Relaxed structures: AlSb

In AlSb, every Sb atom was replaced by P or As. Each began in the structure of AlSb, and the atoms and the lattice relaxed within its symmetry.

AlSb (R-3m), unstable to distortion according to a learned potential, relaxed in r2SCAN (VASP):
{"group": "R-3m", "cell": {"a": 3.253, "c": 14.784}, "sites": [["Al", "3a", 0, 0, 0], ["Sb", "3b", 0, 0, 0.5]]}

AlSb (R-3m), unstable to distortion according to a learned potential, relaxed in PBEsol (GPAW):
{"group": "R-3m", "cell": {"a": 3.224, "c": 14.764}, "sites": [["Al", "3a", 0, 0, 0], ["Sb", "3b", 0, 0, 0.5]]}

AlSb (R-3m), unstable to distortion according to a learned potential, relaxed in PBE (VASP):
{"group": "R-3m", "cell": {"a": 3.273, "c": 14.972}, "sites": [["Al", "3a", 0, 0, 0], ["Sb", "3b", 0, 0, 0.5]]}

AlSb (R-3m), unstable to distortion according to a learned potential, relaxed in SCAN (VASP):
{"group": "R-3m", "cell": {"a": 3.234, "c": 14.726}, "sites": [["Al", "3a", 0, 0, 0], ["Sb", "3b", 0, 0, 0.5]]}

AlP (R-3m), unstable to distortion according to a learned potential, relaxed in r2SCAN (VASP):
{"group": "R-3m", "cell": {"a": 2.796, "c": 13.311}, "sites": [["Al", "3a", 0, 0, 0], ["P", "3b", 0, 0, 0.5]]}

AlP (R-3m), unstable to distortion according to a learned potential, relaxed in PBEsol (GPAW):
{"group": "R-3m", "cell": {"a": 2.79, "c": 13.316}, "sites": [["Al", "3a", 0, 0, 0], ["P", "3b", 0, 0, 0.5]]}

AlP (R-3m), unstable to distortion according to a learned potential, relaxed in PBE (VASP):
{"group": "R-3m", "cell": {"a": 2.812, "c": 13.435}, "sites": [["Al", "3a", 0, 0, 0], ["P", "3b", 0, 0, 0.5]]}

AlP (R-3m), unstable to distortion according to a learned potential, relaxed in SCAN (VASP):
{"group": "R-3m", "cell": {"a": 2.801, "c": 13.22}, "sites": [["Al", "3a", 0, 0, 0], ["P", "3b", 0, 0, 0.5]]}

AlAs (R-3m), relaxed in r2SCAN (VASP):
{"group": "R-3m", "cell": {"a": 3.719, "c": 9.117}, "sites": [["Al", "3a", 0, 0, 0], ["As", "3b", 0, 0, 0.5]]}

AlAs (started in R-3m), relaxed in PBEsol (GPAW):
{"group": "Fm-3m", "cell": {"a": 5.256}, "sites": [["Al", "4a", 0, 0, 0], ["As", "4b", 0, 0, 0.5]]}

AlAs (started in R-3m), relaxed in PBE (VASP):
{"group": "Fm-3m", "cell": {"a": 5.305}, "sites": [["Al", "4a", 0, 0, 0], ["As", "4b", 0, 0, 0.5]]}

AlAs (R-3m), relaxed in SCAN (VASP):
{"group": "R-3m", "cell": {"a": 3.714, "c": 9.089}, "sites": [["Al", "3a", 0, 0, 0], ["As", "3b", 0, 0, 0.5]]}

AlAs (R-3m), held on the lattice of AlSb, relaxed in r2SCAN (VASP):
{"group": "R-3m", "cell": {"a": 3.253, "c": 14.781}, "sites": [["Al", "3a", 0, 0, 0], ["As", "3b", 0, 0, 0.5]]}

AlAs (R-3m), held on the lattice of AlSb, relaxed in PBEsol (GPAW):
{"group": "R-3m", "cell": {"a": 3.224, "c": 14.758}, "sites": [["Al", "3a", 0, 0, 0], ["As", "3b", 0, 0, 0.5]]}

AlAs (R-3m), held on the lattice of AlSb, relaxed in PBE (VASP):
{"group": "R-3m", "cell": {"a": 3.273, "c": 14.972}, "sites": [["Al", "3a", 0, 0, 0], ["As", "3b", 0, 0, 0.5]]}

AlAs (R-3m), held on the lattice of AlSb, relaxed in SCAN (VASP):
{"group": "R-3m", "cell": {"a": 3.234, "c": 14.727}, "sites": [["Al", "3a", 0, 0, 0], ["As", "3b", 0, 0, 0.5]]}
